Ti3SiO4 (Imm2)

This crystal was built from Ti3SnO4 (Imm2; itself made from TiO by substitution) by replacing Sn by Si.

How was it computed?
PBEsol: plane-wave DFT (GPAW), gave the structure
SevenNet-l3i5: machine-learned potential, relaxed for itself

Computing times, on virtual CPUs of a shared server
Method | k-points | One run
PBEsol (GPAW) | 13×13×13 | 16 min on 8 CPUs
SevenNet-l3i5 | n/a | under 1 s on 1 CPU
One run is the wall time to compute the 8-atom cell from scratch, at fixed geometry with those k-points, plus any analysis of its bands, orbitals and charges, which differs between methods.

A machine-learned potential finds that this structure, once disturbed, distorts and gains at least 178 meV per atom. The density of states is a broadened average over interpolated bands, and can be 20% or more from the value at the Fermi level itself.

Where are the atoms?
data_Ti3SiO4
_symmetry_space_group_name_H-M 'Imm2'
_symmetry_Int_Tables_number 44
_cell_length_a 2.739
_cell_length_b 11.846
_cell_length_c 5.034
_cell_angle_alpha 90
_cell_angle_beta 90
_cell_angle_gamma 90
loop_
_atom_site_label
_atom_site_fract_x
_atom_site_fract_y
_atom_site_fract_z
O1 0 0.1385 0.9611
O2 0 0.351 0.9616
Ti1 0 0.5 0.4493
Ti2 0 0.2532 0.2933
Si1 0 0 0.4521

What does the calculation predict?
Method | Formation energy (eV/atom) | Volume per atom (Å³) | Density of states at E_F (states/eV per atom)
PBEsol | −2.177 | 10.21 | 0.37
SevenNet-l3i5 | −2.107 | 10.62 | n/a

It has no band gap in PBEsol, and the states at the Fermi level are mainly Ti d. The tight-binding model GFN1-xTB disagrees on the density of states at E_F, giving 0.77 states/eV per atom.

What is known of its stability?
At 0 K, SevenNet-l3i5 finds it unstable, with imaginary vibration at the zone centre (down to 258i cm⁻¹).